Relaxed structures: MgGa2GeO6

Films of MgGa2GeO6 were cut with (010), (100) or (110) faces. Each has the bulk's composition, and bare surfaces. Indices refer to the conventional cell of the ordered crystal (C2/c). The in-plane lattice was held at the bulk's, and all atoms relaxed.

MgGa2GeO6 (C2/c), relaxed in HSE06:
{"group": "C2/c", "cell": {"a": 9.103, "b": 10.383, "c": 5.519, "beta": 114.38}, "sites": [["Ga", "8f", 0.1378, 0.4183, 0.678], ["Ge", "4e", 0, 0.1838, 0.25], ["Mg", "4e", 0, 0.0988, 0.75], ["O", "8f", 0.1052, 0.2447, 0.5695], ["O", "8f", 0.1178, 0.4314, 0.9935], ["O", "8f", 0.1229, 0.0754, 0.1672]]}

MgGa2GeO6 (C2/c), relaxed in PBEsol:
{"group": "C2/c", "cell": {"a": 9.066, "b": 10.369, "c": 5.513, "beta": 114.25}, "sites": [["Ga", "8f", 0.1374, 0.4182, 0.6777], ["Ge", "4e", 0, 0.1849, 0.25], ["Mg", "4e", 0, 0.0983, 0.75], ["O", "8f", 0.1086, 0.2427, 0.5745], ["O", "8f", 0.1172, 0.4284, 0.9969], ["O", "8f", 0.1235, 0.074, 0.1669]]}

MgGa2GeO6 (C2/c), relaxed in r2SCAN:
{"group": "C2/c", "cell": {"a": 9.075, "b": 10.341, "c": 5.5, "beta": 114.22}, "sites": [["Ga", "8f", 0.1382, 0.4182, 0.6786], ["Ge", "4e", 0, 0.1845, 0.25], ["Mg", "4e", 0, 0.0986, 0.75], ["O", "8f", 0.1076, 0.2434, 0.5725], ["O", "8f", 0.1173, 0.4293, 0.9961], ["O", "8f", 0.1234, 0.0747, 0.1673]]}

MgGa2GeO6 (C2/c), relaxed in r2SCAN+D3(BJ):
{"group": "C2/c", "cell": {"a": 9.043, "b": 10.289, "c": 5.471, "beta": 114.15}, "sites": [["Ga", "8f", 0.1385, 0.418, 0.6797], ["Ge", "4e", 0, 0.1848, 0.25], ["Mg", "4e", 0, 0.0987, 0.75], ["O", "8f", 0.1091, 0.2426, 0.5744], ["O", "8f", 0.1171, 0.4279, 0.9985], ["O", "8f", 0.1236, 0.0743, 0.1669]]}

The (010) surface of MgGa2GeO6 (C2/c), 10.4 Å film, relaxed in HSE06:
40
Lattice="8.4755 0.0168 0 -1.1573 5.3963 0 0 0 23.2199" pbc="T T F"
O 5.016 0.174 6.428
O 2.881 2.541 6.428
Ge 3.948 1.357 6.961
Mg 3.37 4.056 7.545
O 3.033 0.246 8.201
O 4.864 2.468 8.201
O 0.116 3.25 8.381
O 6.624 4.861 8.381
Ga 6.61 3.015 8.509
Ga 0.129 5.096 8.509
O 2.531 2.904 9.767
O 4.208 5.208 9.767
Mg 3.948 1.357 9.92
Ga 7.228 0.267 10.007
O 0.859 0.633 10.005
O 7.037 2.082 10.005
Ga 0.669 2.448 10.007
Ge 3.37 4.056 10.811
O 4.56 2.941 11.433
O 2.18 5.17 11.433
O 0.322 2.932 11.786
O 6.417 5.179 11.786
Ge -0.868 4.047 12.408
Ga 2.99 0.258 13.213
O 5.097 0.641 13.215
O 2.8 2.074 13.215
Ga 4.907 2.457 13.213
Mg -0.289 1.349 13.3
O 6.769 2.912 13.453
O -0.03 5.199 13.453
Ga 2.372 3.007 14.711
Ga 4.367 5.104 14.711
O 4.354 3.258 14.839
O 2.386 4.853 14.839
O 7.27 0.255 15.019
O 0.627 2.46 15.019
Mg -0.868 4.047 15.675
Ge -0.289 1.349 16.259
O 0.779 0.166 16.792
O 7.118 2.549 16.792

The (010) surface of MgGa2GeO6 (C2/c), 10.4 Å film, relaxed in PBEsol:
40
Lattice="8.4579 -0.0013 0 -1.1663 5.3888 0 0 0 23.2199" pbc="T T F"
O 5.016 0.149 6.444
O 2.859 2.544 6.444
Ge 3.937 1.347 6.953
Mg 3.354 4.041 7.629
O 3.029 0.23 8.234
O 4.845 2.463 8.234
O 0.108 3.223 8.369
O 6.6 4.858 8.369
Ga 6.594 2.997 8.53
Ga 0.115 5.085 8.53
O 2.518 2.896 9.739
O 4.191 5.186 9.739
Mg 3.937 1.347 9.913
Ga 7.216 0.252 10.022
Ga 0.658 2.441 10.022
O 0.852 0.609 10.06
O 7.023 2.084 10.06
Ge 3.354 4.041 10.822
O 4.581 2.919 11.4
O 2.127 5.163 11.4
O 0.352 2.919 11.82
O 6.356 5.162 11.82
Ge -0.875 4.042 12.398
Ga 2.987 0.253 13.198
O 5.081 0.609 13.159
O 2.794 2.084 13.159
Ga 4.887 2.44 13.198
Mg -0.292 1.347 13.307
O 6.747 2.896 13.481
O -0.038 5.186 13.481
Ga 2.365 2.998 14.69
Ga 4.344 5.084 14.69
O 4.337 3.223 14.851
O 2.371 4.859 14.851
O 7.258 0.229 14.986
O 0.616 2.464 14.986
Mg -0.875 4.042 15.591
Ge -0.292 1.347 16.267
O 0.787 0.15 16.776
O 7.088 2.543 16.776

The (010) surface of MgGa2GeO6 (C2/c), 10.4 Å film, relaxed in r2SCAN:
40
Lattice="8.4651 0.0092 0 -1.1607 5.3762 0 0 0 23.2199" pbc="T T F"
O 5.021 0.162 6.464
O 2.863 2.536 6.464
Ge 3.942 1.349 6.974
Mg 3.362 4.037 7.624
O 3.031 0.238 8.235
O 4.854 2.459 8.235
O 0.113 3.224 8.379
O 6.612 4.849 8.379
Ga 6.602 2.997 8.523
Ga 0.123 5.077 8.523
O 2.524 2.896 9.755
O 4.2 5.178 9.755
Mg 3.942 1.349 9.923
Ga 7.217 0.26 10.017
O 0.857 0.616 10.04
O 7.027 2.081 10.04
Ga 0.668 2.437 10.017
Ge 3.362 4.037 10.822
O 4.572 2.921 11.417
O 2.153 5.153 11.417
O 0.339 2.916 11.803
O 6.385 5.157 11.803
Ge -0.871 4.032 12.398
Ga 2.985 0.256 13.203
O 5.09 0.621 13.18
O 2.795 2.076 13.18
Ga 4.9 2.442 13.203
Mg -0.29 1.344 13.297
O 6.756 2.9 13.465
O -0.032 5.173 13.465
Ga 2.369 2.992 14.697
Ga 4.355 5.081 14.697
O 4.345 3.229 14.84
O 2.379 4.845 14.84
O 7.264 0.243 14.985
O 0.621 2.455 14.985
Mg -0.871 4.032 15.596
Ge -0.29 1.344 16.246
O 0.789 0.157 16.756
O 7.096 2.54 16.756

The (010) surface of MgGa2GeO6 (C2/c), 10.4 Å film, relaxed in r2SCAN+D3(BJ):
40
Lattice="8.4403 0.0117 0 -1.1556 5.3474 0 0 0 23.2199" pbc="T T F"
O 5.018 0.159 6.481
O 2.845 2.526 6.481
Ge 3.931 1.343 6.981
Mg 3.353 4.016 7.655
O 3.023 0.235 8.246
O 4.839 2.451 8.246
O 0.113 3.196 8.378
O 6.594 4.837 8.378
Ga 6.585 2.983 8.526
Ga 0.122 5.05 8.526
O 2.517 2.881 9.755
O 4.19 5.152 9.755
Mg 3.931 1.343 9.928
Ga 7.196 0.264 10.023
Ga 0.666 2.422 10.023
O 0.856 0.601 10.056
O 7.006 2.084 10.056
Ge 3.353 4.016 10.828
O 4.569 2.903 11.41
O 2.138 5.129 11.41
O 0.349 2.897 11.809
O 6.358 5.135 11.809
Ge -0.867 4.011 12.391
Ga 2.976 0.258 13.197
O 5.076 0.607 13.164
O 2.786 2.079 13.164
Ga 4.887 2.427 13.197
Mg -0.289 1.337 13.292
O 6.737 2.887 13.465
O -0.03 5.146 13.465
Ga 2.365 2.977 14.694
Ga 4.342 5.055 14.694
O 4.333 3.202 14.842
O 2.374 4.831 14.842
O 7.244 0.241 14.974
O 0.619 2.445 14.974
Mg -0.867 4.011 15.565
Ge -0.289 1.337 16.239
O 0.797 0.154 16.739
O 7.065 2.532 16.739

The (100) surface of MgGa2GeO6 (C2/c), 8.3 Å film, relaxed in HSE06:
40
Lattice="5.519 0 0 0 10.3852 0 0 0 19.4064" pbc="T T F"
O 3.875 0.582 5.917
O 1.116 9.803 5.917
Ga 2.181 0.744 6.426
Ga 4.94 9.641 6.426
O 1.707 2.573 6.511
O 4.467 7.812 6.511
O 5.085 4.62 6.697
O 2.326 5.765 6.697
Mg 3.182 3.993 7.148
Mg 0.423 6.392 7.148
Ge 0.436 3.335 7.464
Ge 3.195 7.05 7.464
O 4.519 2.56 8.133
O 1.76 7.825 8.133
O 2.385 0.451 8.382
O 5.144 9.934 8.382
O 1.568 3.986 8.674
O 4.328 6.399 8.674
Ga 4.076 0.95 8.921
Ga 1.317 9.435 8.921
Ga 1.516 4.242 10.485
Ga 4.276 6.143 10.485
O 4.024 1.206 10.733
O 1.265 9.179 10.733
O 3.208 4.742 11.024
O 0.448 5.643 11.024
O 1.073 2.633 11.274
O 3.833 7.752 11.274
Ge 5.157 1.857 11.942
Ge 2.397 8.528 11.942
Mg 2.41 1.2 12.258
Mg 5.17 9.186 12.258
O 0.508 0.572 12.71
O 3.267 9.813 12.71
O 3.885 2.62 12.896
O 1.126 7.766 12.896
Ga 3.412 4.448 12.98
Ga 0.652 5.937 12.98
O 1.717 4.611 13.49
O 4.477 5.774 13.49

The (100) surface of MgGa2GeO6 (C2/c), 8.3 Å film, relaxed in PBEsol:
40
Lattice="5.5135 0 0 0 10.3686 0 0 0 19.4064" pbc="T T F"
O 3.91 0.62 5.941
O 1.153 9.749 5.941
Ga 2.198 0.735 6.449
Ga 4.955 9.634 6.449
O 1.72 2.565 6.488
O 4.477 7.803 6.488
O 5.074 4.599 6.653
O 2.317 5.769 6.653
Mg 3.178 3.999 7.153
Mg 0.421 6.369 7.153
Ge 0.432 3.32 7.45
Ge 3.189 7.049 7.45
O 4.502 2.577 8.171
O 1.745 7.791 8.171
O 2.374 0.474 8.407
O 5.131 9.895 8.407
O 1.582 4.014 8.645
O 4.338 6.355 8.645
Ga 4.082 0.949 8.941
Ga 1.325 9.419 8.941
Ga 1.505 4.235 10.465
Ga 4.262 6.134 10.465
O 4.006 1.17 10.762
O 1.249 9.198 10.762
O 3.213 4.71 11
O 0.456 5.658 11
O 1.085 2.607 11.235
O 3.842 7.762 11.235
Ge 5.155 1.864 11.956
Ge 2.398 8.504 11.956
Mg 2.409 1.185 12.253
Mg 5.166 9.183 12.253
O 0.514 0.585 12.754
O 3.27 9.784 12.754
O 3.867 2.619 12.918
O 1.11 7.749 12.918
Ga 3.389 4.449 12.957
Ga 0.632 5.919 12.957
O 1.678 4.565 13.465
O 4.434 5.804 13.465

The (100) surface of MgGa2GeO6 (C2/c), 8.3 Å film, relaxed in r2SCAN:
40
Lattice="5.5001 0 0 0 10.3399 0 0 0 19.4064" pbc="T T F"
O 3.894 0.613 5.944
O 1.144 9.727 5.944
Ga 2.189 0.736 6.445
Ga 4.939 9.604 6.445
O 1.704 2.556 6.498
O 4.454 7.784 6.498
O 5.062 4.589 6.664
O 2.312 5.751 6.664
Mg 3.167 3.983 7.145
Mg 0.417 6.357 7.145
Ge 0.429 3.315 7.455
Ge 3.179 7.025 7.455
O 4.497 2.564 8.169
O 1.747 7.776 8.169
O 2.367 0.465 8.401
O 5.117 9.875 8.401
O 1.569 3.995 8.651
O 4.319 6.345 8.651
Ga 4.064 0.946 8.942
Ga 1.314 9.393 8.942
Ga 1.51 4.224 10.465
Ga 4.26 6.116 10.465
O 4.004 1.175 10.756
O 1.254 9.165 10.756
O 3.206 4.705 11.006
O 0.456 5.635 11.006
O 1.076 2.606 11.238
O 3.826 7.734 11.238
Ge 5.145 1.855 11.951
Ge 2.395 8.485 11.951
Mg 2.406 1.187 12.261
Mg 5.156 9.153 12.261
O 0.512 0.581 12.743
O 3.262 9.759 12.743
O 3.87 2.614 12.908
O 1.12 7.726 12.908
Ga 3.384 4.434 12.962
Ga 0.634 5.906 12.962
O 1.68 4.557 13.462
O 4.43 5.783 13.462

The (100) surface of MgGa2GeO6 (C2/c), 8.3 Å film, relaxed in r2SCAN+D3(BJ):
40
Lattice="5.4708 0 0 0 10.2889 0 0 0 19.4064" pbc="T T F"
O 3.898 0.633 5.959
O 1.162 9.656 5.959
Ga 2.189 0.732 6.452
O 1.691 2.542 6.494
O 4.427 7.747 6.494
Ga 4.925 9.557 6.452
O 5.024 4.56 6.643
O 2.289 5.729 6.643
Mg 3.142 3.967 7.141
Mg 0.407 6.322 7.141
Ge 0.418 3.297 7.451
Ge 3.153 6.992 7.451
O 4.466 2.564 8.194
O 1.73 7.725 8.194
O 2.346 0.472 8.408
O 5.082 9.817 8.408
O 1.558 3.993 8.637
O 4.294 6.296 8.637
Ga 4.04 0.943 8.956
Ga 1.305 9.346 8.956
Ga 1.504 4.201 10.45
Ga 4.239 6.088 10.45
O 3.986 1.151 10.769
O 1.25 9.138 10.769
O 3.198 4.673 10.998
O 0.462 5.616 10.998
O 1.078 2.58 11.213
O 3.814 7.709 11.213
Ge 5.126 1.847 11.955
Ge 2.39 8.442 11.955
Mg 2.402 1.177 12.265
Mg 5.137 9.112 12.265
O 0.52 0.584 12.763
O 3.255 9.704 12.763
O 3.853 2.603 12.913
O 1.117 7.686 12.913
Ga 3.355 4.413 12.954
Ga 0.619 5.876 12.954
O 1.646 4.511 13.448
O 4.382 5.778 13.448

The (110) surface of MgGa2GeO6 (C2/c), 12.9 Å film, relaxed in HSE06:
40
Lattice="5.519 -0.0062 0 -1.8717 6.6464 0 0 0 25.3383" pbc="T T F"
O 3.418 3.305 6.394
Ga -0.504 3.027 7.006
O 0.677 4.266 7.129
O 1.93 0.426 7.169
Ga 2.358 4.047 7.627
Ge 0.595 0.142 8.147
O -0.436 1.657 8.238
O 2.824 5.759 8.235
Mg 3.252 0.674 8.634
O 2.338 2.809 9.116
O 1.372 0.276 9.768
Mg 0.537 2.185 10.224
O -0.911 4.055 10.296
Ge 3.269 2.986 10.618
O 4.179 1.481 10.765
Ga -0.435 5.623 11.228
O 1.384 5.594 11.461
O 1.892 2.923 11.691
Ga 4.197 0.265 12.322
O 0.502 0.078 12.368
Ga 1.391 4.171 13.016
O -0.433 4.363 12.971
O 3.696 1.512 13.647
O 2.332 5.487 13.877
Ga -1.367 5.465 14.11
O 1.408 2.954 14.574
Ge 2.319 1.449 14.721
O 0.979 0.386 15.042
Mg -0.469 2.256 15.115
O 4.215 4.16 15.571
O 3.249 1.627 16.223
Mg 2.336 3.761 16.704
O 0.505 2.784 17.1
O 0.892 5.322 17.103
Ge -0.526 4.3 17.192
Ga 3.23 0.388 17.711
O 4.911 0.17 18.209
O 3.657 4.01 18.17
Ga 0.573 1.415 18.332
O 2.17 1.13 18.945

The (110) surface of MgGa2GeO6 (C2/c), 12.9 Å film, relaxed in PBEsol:
40
Lattice="5.5135 0.0003 0 -1.862 6.6301 0 0 0 25.3383" pbc="T T F"
O 3.416 3.295 6.39
Ga -0.499 3.041 7.042
O 0.675 4.307 7.133
O 1.954 0.442 7.162
Ga 2.359 4.036 7.64
Ge 0.614 0.127 8.143
O -0.425 1.659 8.267
O 2.822 5.748 8.261
Mg 3.26 0.682 8.675
O 2.325 2.793 9.122
O 1.392 0.271 9.784
Mg 0.534 2.185 10.218
O -0.88 4.03 10.269
Ge 3.268 2.986 10.633
O 4.172 1.454 10.753
Ga -0.422 5.598 11.234
O 1.419 5.546 11.444
O 1.884 2.88 11.716
Ga 4.192 0.265 12.322
O 0.523 0.096 12.393
O -0.449 4.336 12.946
Ga 1.395 4.167 13.016
O 3.703 1.552 13.622
O 2.307 5.516 13.895
Ga -1.366 5.464 14.104
O 1.416 2.979 14.585
Ge 2.319 1.446 14.705
O 0.954 0.402 15.069
Mg -0.461 2.247 15.12
O 4.195 4.161 15.554
O 3.263 1.639 16.216
Mg 2.327 3.751 16.663
O 0.499 2.773 17.071
O 0.903 5.314 17.077
Ge -0.54 4.305 17.195
Ga 3.229 0.397 17.698
O 4.913 0.125 18.205
O 3.634 3.991 18.177
Ga 0.573 1.391 18.296
O 2.171 1.137 18.948

The (110) surface of MgGa2GeO6 (C2/c), 12.9 Å film, relaxed in r2SCAN:
40
Lattice="5.5001 -0.0015 0 -1.8596 6.6227 0 0 0 25.3383" pbc="T T F"
O 3.391 3.314 6.397
Ga -0.517 3.039 7.036
O 1.943 0.464 7.171
O 0.648 4.301 7.188
Ga 2.339 4.044 7.652
Ge 0.608 0.142 8.144
O -0.428 1.663 8.258
O 2.821 5.748 8.263
Mg 3.25 0.684 8.677
O 2.324 2.802 9.13
O 1.38 0.277 9.777
Mg 0.531 2.19 10.217
O -0.89 4.033 10.282
Ge 3.258 2.984 10.635
O 4.159 1.463 10.758
Ga -0.423 5.601 11.228
O 1.407 5.553 11.449
O 1.881 2.892 11.712
Ga 4.186 0.268 12.318
O 0.517 0.089 12.383
Ga 1.387 4.157 13.021
O -0.445 4.337 12.956
O 3.692 1.534 13.627
O 2.306 5.494 13.89
Ga -1.364 5.449 14.111
O 1.414 2.962 14.581
Ge 2.314 1.442 14.703
O 0.962 0.393 15.056
Mg -0.459 2.236 15.121
O 4.193 4.148 15.561
O 3.249 1.623 16.208
Mg 2.322 3.741 16.661
O 0.501 2.763 17.08
O 0.892 5.3 17.075
Ge -0.536 4.285 17.194
Ga 3.233 0.381 17.687
O 4.924 0.125 18.151
O 3.629 3.961 18.167
Ga 0.589 1.387 18.302
O 2.182 1.111 18.941

The (110) surface of MgGa2GeO6 (C2/c), 12.9 Å film, relaxed in r2SCAN+D3(BJ):
40
Lattice="5.4708 -0.0007 0 -1.8488 6.595 0 0 0 25.3383" pbc="T T F"
O 3.337 3.317 6.403
Ga -0.547 3.04 7.056
O 1.942 0.49 7.181
O 0.597 4.316 7.255
Ga 2.297 4.039 7.672
Ge 0.608 0.146 8.149
O -0.434 1.664 8.267
O 2.804 5.727 8.288
Mg 3.233 0.685 8.707
O 2.303 2.799 9.144
O 1.378 0.276 9.783
Mg 0.526 2.19 10.218
O -0.878 4.014 10.284
Ge 3.237 2.976 10.647
O 4.135 1.453 10.757
Ga -0.417 5.578 11.228
O 1.412 5.519 11.447
O 1.865 2.864 11.726
Ga 4.166 0.271 12.315
O 0.526 0.097 12.39
O -0.453 4.312 12.948
Ga 1.377 4.137 13.023
O 3.678 1.543 13.612
O 2.282 5.484 13.891
Ga -1.36 5.425 14.11
O 1.408 2.954 14.581
Ge 2.306 1.431 14.691
O 0.95 0.394 15.054
Mg -0.453 2.218 15.12
O 4.166 4.132 15.555
O 3.24 1.608 16.194
Mg 2.31 3.723 16.631
O 0.506 2.745 17.072
O 0.89 5.275 17.05
Ge -0.536 4.263 17.189
Ga 3.246 0.369 17.666
O 4.946 0.092 18.084
O 3.602 3.918 18.157
Ga 0.62 1.369 18.282
O 2.206 1.09 18.935
